Relaxed structures: Ti3NbN4

Films of Ti3NbN4 with (100) faces were cut to different thicknesses. Each has the bulk's composition, and bare surfaces. The in-plane lattice was held at the bulk's, and all atoms relaxed.

The (100) surface of Ti3NbN4 (I4/mmm), 4.3 Å film, relaxed in PBE (Quantum ESPRESSO):
16
Lattice="8.5871 0 0 0 4.2982 0 0 0 15.1493" pbc="T T F"
N 0 0 6.445
N 4.294 0 6.362
N 2.188 2.149 6.457
N 6.4 2.149 6.457
Ti 2.241 0 6.618
Ti 6.346 0 6.618
Nb 0 2.149 6.626
Ti 4.294 2.149 6.631
Ti 0 0 8.519
Nb 4.294 0 8.524
Ti 2.053 2.149 8.531
Ti 6.534 2.149 8.531
N 2.106 0 8.692
N 6.481 0 8.692
N 4.294 2.149 8.705
N 0 2.149 8.788

The (100) surface of Ti3NbN4 (I4/mmm), 6.4 Å film, relaxed in PBE (Quantum ESPRESSO):
24
Lattice="8.5871 0 0 0 4.2982 0 0 0 17.2987" pbc="T T F"
N 0 0 6.412
N 4.294 0 6.396
N 2.181 2.149 6.436
N 6.406 2.149 6.436
Nb 0 2.149 6.643
Ti 4.294 2.149 6.64
Ti 2.181 0 6.655
Ti 6.406 0 6.655
Ti 0 0 8.649
N 2.111 0 8.649
Nb 4.294 0 8.649
N 6.476 0 8.649
N 0 2.149 8.649
Ti 2.151 2.149 8.649
N 4.294 2.149 8.649
Ti 6.436 2.149 8.649
Ti 2.181 0 10.643
Ti 6.406 0 10.643
Nb 0 2.149 10.655
Ti 4.294 2.149 10.659
N 0 0 10.887
N 4.294 0 10.903
N 2.181 2.149 10.862
N 6.406 2.149 10.862

The (100) surface of Ti3NbN4 (I4/mmm), 8.6 Å film, relaxed in PBE (Quantum ESPRESSO):
32
Lattice="8.5871 0 0 0 4.2982 0 0 0 19.448" pbc="T T F"
N 0 0 6.38
N 4.294 0 6.388
N 2.184 2.149 6.463
N 6.403 2.149 6.463
Ti 2.17 0 6.629
Ti 6.417 0 6.629
Nb 0 2.149 6.597
Ti 4.294 2.149 6.62
Ti 0 0 8.582
N 2.105 0 8.639
Nb 4.294 0 8.604
N 6.483 0 8.639
N 0 2.149 8.645
Ti 2.149 2.149 8.671
N 4.294 2.149 8.675
Ti 6.438 2.149 8.671
N 0 0 10.773
Ti 2.145 0 10.778
N 4.294 0 10.803
Ti 6.442 0 10.778
Nb 0 2.149 10.844
N 2.189 2.149 10.809
N 6.398 2.149 10.809
Ti 4.294 2.149 10.866
Ti 0 0 12.828
Ti 2.123 2.149 12.819
Ti 6.464 2.149 12.819
Nb 4.294 0 12.851
N 2.11 0 12.985
N 6.477 0 12.985
N 0 2.149 13.06
N 4.294 2.149 13.068

The (100) surface of Ti3NbN4 (I4/mmm), 10.7 Å film, relaxed in PBE (Quantum ESPRESSO):
40
Lattice="8.5871 0 0 0 4.2982 0 0 0 21.5974" pbc="T T F"
N 0 0 6.401
N 4.294 0 6.368
N 2.182 2.149 6.445
N 6.405 2.149 6.445
Ti 2.191 0 6.639
Ti 6.396 0 6.639
Nb 0 2.149 6.634
Ti 4.294 2.149 6.631
Ti 0 0 8.625
Nb 4.294 0 8.611
N 2.107 0 8.659
N 6.48 0 8.659
N 0 2.149 8.665
Ti 2.15 2.149 8.651
N 4.294 2.149 8.663
Ti 6.437 2.149 8.651
N 0 0 10.799
Ti 2.147 0 10.799
N 4.294 0 10.799
Ti 6.44 0 10.799
Nb 0 2.149 10.799
N 2.192 2.149 10.799
Ti 4.294 2.149 10.799
N 6.395 2.149 10.799
N 2.107 0 12.938
N 6.48 0 12.938
N 0 2.149 12.932
Ti 2.15 2.149 12.946
N 4.294 2.149 12.934
Ti 6.437 2.149 12.946
Ti 0 0 12.972
Nb 4.294 0 12.986
Ti 2.191 0 14.959
Ti 6.396 0 14.959
Nb 0 2.149 14.963
Ti 4.294 2.149 14.966
N 0 0 15.197
N 4.294 0 15.23
N 2.182 2.149 15.152
N 6.405 2.149 15.152
